Relaxed structures: Ga2B2N3P

In Ga2B2N3P, every Ga atom was replaced by Al or In. Each began in the structure of Ga2B2N3P, and the atoms and the lattice relaxed within its symmetry.

Al2B2N3P (P3m1), unstable to distortion according to a learned potential, relaxed in PBE+D3(BJ) (Quantum ESPRESSO):
{"group": "P3m1", "cell": {"a": 2.645, "c": 14.962}, "sites": [["Al", "1b", "1/3", "2/3", 0.1845], ["Al", "1b", "1/3", "2/3", 0.8791], ["B", "1b", "1/3", "2/3", 0.4122], ["B", "1b", "1/3", "2/3", 0.6287], ["N", "1a", 0, 0, 0.6268], ["N", "1c", "2/3", "1/3", 0.4108], ["N", "1c", "2/3", "1/3", 0.8227], ["P", "1a", 0, 0, 0.0351]]}

In2B2N3P (P3m1), held on the lattice of Ga2B2N3P, relaxed in PBE+D3(BJ) (Quantum ESPRESSO) (doubtful):
{"group": "P3m1", "cell": {"a": 2.63, "c": 15.488}, "sites": [["B", "1b", "1/3", "2/3", 0.4244], ["B", "1b", "1/3", "2/3", 0.6107], ["In", "1b", "1/3", "2/3", 0.2227], ["In", "1b", "1/3", "2/3", 0.8817], ["N", "1a", 0, 0, 0.6081], ["N", "1c", "2/3", "1/3", 0.4227], ["N", "1c", "2/3", "1/3", 0.7779], ["P", "1a", 0, 0, 0.0518]]}
